Relaxed structures: CdTa2O6

In CdTa2O6, a fraction x of the Ta atoms was replaced by Nb. Every composition used one cell of 9 atoms with 2 of these sites, and the atoms and the lattice relaxed.

CdTa2O6 (C2/m), relaxed in r2SCAN (VASP):
{"group": "C2/m", "cell": {"a": 9.997, "b": 3.799, "c": 7.075, "beta": 115.84}, "sites": [["Cd", "2a", 0, 0, 0], ["O", "4i", 0.0148, 0, 0.6903], ["O", "4i", 0.1609, 0.5, 0.1128], ["O", "4i", 0.199, 0.5, 0.5653], ["Ta", "4i", 0.1792, 0, 0.6302]]}

CdTa2O6 (C2/m), relaxed in MS-PBEl (VASP):
{"group": "C2/m", "cell": {"a": 10.072, "b": 3.809, "c": 7.179, "beta": 115.8}, "sites": [["Cd", "2a", 0, 0, 0], ["O", "4i", 0.0175, 0, 0.691], ["O", "4i", 0.1618, 0.5, 0.1182], ["O", "4i", 0.1984, 0.5, 0.5644], ["Ta", "4i", 0.179, 0, 0.6291]]}

CdTa2O6 (C2/m), relaxed in LDA (SIESTA):
{"group": "C2/m", "cell": {"a": 9.871, "b": 3.748, "c": 6.953, "beta": 116.03}, "sites": [["Cd", "2a", 0, 0, 0], ["O", "4i", 0.0121, 0, 0.6892], ["O", "4i", 0.1597, 0.5, 0.1076], ["O", "4i", 0.1995, 0.5, 0.5649], ["Ta", "4i", 0.1787, 0, 0.6305]]}

CdTaNbO6 (Cm), relaxed in PBEsol (VASP):
{"group": "Cm", "cell": {"a": 9.975, "b": 3.785, "c": 7.043, "beta": 115.81}, "sites": [["Cd", "2a", 0.0024, 0, 0.0027], ["Nb", "2a", 0.1787, 0, 0.6313], ["O", "2a", 0.0148, 0, 0.6909], ["O", "2a", 0.159, 0.5, 0.1116], ["O", "2a", 0.1989, 0.5, 0.5643], ["O", "2a", 0.3024, 0, 0.4352], ["O", "2a", 0.3388, 0, 0.8853], ["O", "2a", 0.4843, 0.5, 0.3079], ["Ta", "2a", 0.3206, 0.5, 0.3707]]}

CdTaNbO6 (Cm), relaxed in MS-PBEl (VASP):
{"group": "Cm", "cell": {"a": 10.074, "b": 3.803, "c": 7.166, "beta": 115.51}, "sites": [["Cd", "2a", 0.0025, 0, 0.0032], ["Nb", "2a", 0.1794, 0, 0.6329], ["O", "2a", 0.0181, 0, 0.6918], ["O", "2a", 0.1608, 0.5, 0.1166], ["O", "2a", 0.1987, 0.5, 0.5642], ["O", "2a", 0.303, 0, 0.4346], ["O", "2a", 0.3369, 0, 0.8809], ["O", "2a", 0.4807, 0.5, 0.3065], ["Ta", "2a", 0.3199, 0.5, 0.3692]]}

CdTaNbO6 (Cm), relaxed in LDA (SIESTA):
{"group": "Cm", "cell": {"a": 9.885, "b": 3.751, "c": 6.942, "beta": 115.94}, "sites": [["Cd", "2a", 0.0023, 0, 0.0028], ["Nb", "2a", 0.1784, 0, 0.6326], ["O", "2a", 0.0114, 0, 0.6898], ["O", "2a", 0.159, 0.5, 0.1064], ["O", "2a", 0.2, 0.5, 0.5639], ["O", "2a", 0.3015, 0, 0.4338], ["O", "2a", 0.3402, 0, 0.8923], ["O", "2a", 0.4865, 0.5, 0.3093], ["Ta", "2a", 0.3207, 0.5, 0.369]]}

CdNb2O6 (C2/m), relaxed in PBEsol (VASP):
{"group": "C2/m", "cell": {"a": 9.971, "b": 3.774, "c": 7.033, "beta": 115.59}, "sites": [["Cd", "2a", 0, 0, 0], ["Nb", "4i", 0.1795, 0, 0.6323], ["O", "4i", 0.0163, 0, 0.6927], ["O", "4i", 0.1602, 0.5, 0.1133], ["O", "4i", 0.1977, 0.5, 0.5646]]}

CdNb2O6 (C2/m), relaxed in MS-PBEl (VASP):
{"group": "C2/m", "cell": {"a": 10.079, "b": 3.792, "c": 7.161, "beta": 115.23}, "sites": [["Cd", "2a", 0, 0, 0], ["Nb", "4i", 0.1807, 0, 0.6348], ["O", "4i", 0.0203, 0, 0.6945], ["O", "4i", 0.1618, 0.5, 0.1173], ["O", "4i", 0.1973, 0.5, 0.565]]}
